Crystal record: AgHg2BS4 (I-4)

This crystal was built from AgHg2BSe4 (I-4) by replacing Se by S.

Our DFT code relaxed the cell in r2SCAN, with our DFT code's soft PAW datasets, plane waves to 500 eV, Gaussian smearing of 0.02 eV. A copy was also relaxed with the hybrid HSE06 (our DFT code) and PBEsol (our DFT code).

Computing times, on virtual CPUs of a shared AMD EPYC server
Method | k-points | One run
r2SCAN (our DFT code) | 7×7×7 | 1.8 min on 1 CPU
PBEsol (our DFT code) | 7×7×7 | 60 s on 1 CPU
TASK (VASP) | 7×7×7 | not given
mBJ (VASP) | 7×7×7 | not given
r2SCANh (VASP) | 4×4×4 | not given
HSE06 (our DFT code) | 3×3×3 | 69 s on 1 CPU
RPA@r2SCAN (VASP) | n/a | not given
One run is the wall time to compute the 8-atom cell from scratch, at fixed geometry with those k-points, plus any analysis of its bands, orbitals and charges, which differs between methods. Semilocal runs correct the energies, forces and stresses of HSE06 (our DFT code) for a coarse k-mesh, and a single run's time leaves them out. The RPA's time for a cell covers about twenty starts of its program, on the primitive cell and several k-meshes, which count as one run.

Spin-orbit coupling is left out of the properties listed below, though the crystal holds Hg. The formation energy's elemental references include the S8 molecule. The HSE06 k-mesh is coarse, which can put its gap about 0.1 eV off.

{"space_group": "I-4 (No. 82)", "abc_angstrom": [5.52, 5.52, 10.947], "angles": [90, 90, 90], "sites": [["B", "2c", 0, 0.5, 0.25], ["S", "8g", 0.1964, 0.2967, 0.1446], ["Ag", "2a", 0, 0, 0], ["Hg", "2b", 0, 0, 0.5], ["Hg", "2d", 0.5, 0, 0.25]]}

Ag has 4 S at 2.52 Å; Hg has 4 S at 2.56 to 2.61 Å; B has 4 S at 1.94 Å.

Property | Method and value
Band gap (eV) | r2SCAN gives 0.61, HSE06 gives 1.31, PBEsol gives 0.32
Formation energy (eV/atom) | r2SCAN gives −0.276, HSE06 gives −0.270, PBEsol gives −0.237
Volume per atom (Å³) | r2SCAN gives 20.84, HSE06 gives 20.81, PBEsol gives 20.22
Bulk modulus (GPa) | PBEsol gives 76
Harmonic-mean electron mass (m_e) | r2SCAN gives 0.111, HSE06 gives 0.154, PBEsol gives 0.072
Shear modulus (GPa) | PBEsol gives 22

In r2SCAN the gap is direct; the valence edge is mainly S p; the conduction edge is mainly Hg s and S s.

At 0 K, r2SCAN finds no imaginary vibration at the zone centre. The RPA's numerical error is about 5 meV per atom in a crystal with a clear gap and 15 in one without, or at times three times that, so it doesn't resolve smaller differences. In RPA@r2SCAN (VASP), at the r2SCAN geometry, this crystal's formation energy from the elements is −0.314 eV/atom.